CsLaPbF6 (P3)

The starting structure is a calculated one, made by putting other elements into a structure from the Materials Project or the Crystallography Open Database and relaxing it with the learned potential PET-OMat.

How was it computed?
Structure relaxed by r2SCAN in our DFT code. Relaxed separately: the hybrid HSE06 (VASP) and PBEsol (our DFT code).

Computing times, on virtual CPUs of a shared Intel Xeon server
Method | k-points | One run
r2SCAN (our DFT code) | 4×4×6 | 58 s on 1 CPU
PBEsol (our DFT code) | 4×4×6 | 42 s on 1 CPU
r2SCAN+rVV10 (our DFT code) | 4×4×6 | 31 s on 1 CPU
TASK (VASP) | 4×4×6 | not given
r2SCANh (our DFT code) | 3×3×4 | 2.4 min on 1 CPU
HSE06 (VASP) | 3×3×4 | not given
One run is the wall time to compute the 9-atom cell from scratch, at fixed geometry with those k-points, plus any analysis of its bands, orbitals and charges, which differs between methods. Semilocal runs correct the energies, forces and stresses of r2SCANh (our DFT code) and HSE06 (VASP) for a coarse k-mesh, and a single run's time leaves them out.

Spin-orbit coupling is left out of the properties listed below, though the crystal holds Pb. The HSE06 k-mesh is coarse, which can put its gap about 0.05 eV off.

What does the calculation predict?
Property | Method and value
Band gap (eV) | r2SCAN gives 5.75, HSE06 gives 6.66, PBEsol gives 5.13
Formation energy (eV/atom) | r2SCAN gives −3.493, HSE06 gives −3.356, PBEsol gives −3.226
Volume per atom (Å³) | r2SCAN gives 17.14, HSE06 gives 17.43, PBEsol gives 16.76
Mean static permittivity | r2SCAN gives 17.6, PBEsol gives 19.7
Bulk modulus (GPa) | PBEsol gives 53
Harmonic-mean electron mass (m_e) | HSE06 gives 1.439

In r2SCAN the gap is nearly direct; the valence edge is mainly F p and Pb s.

What is known of its stability?
At 0 K, r2SCAN finds no imaginary vibration at the zone centre.

Where are the atoms?
The crystal is trigonal (P3). Its primitive cell in extended XYZ format, in Å:
9
Lattice="6.8116 0 0 -3.4058 5.8991 0 0 0 3.8384" pbc="T T T"
F -0.975 5.529 1.823
F 1.87 3.979 1.823
F -0.895 2.29 1.823
F 4.256 3.27 3.692
F 4.109 0.578 3.692
F 1.852 2.051 3.692
Cs 0 0 3.824
La 3.406 1.966 1.778
Pb 0 3.933 3.409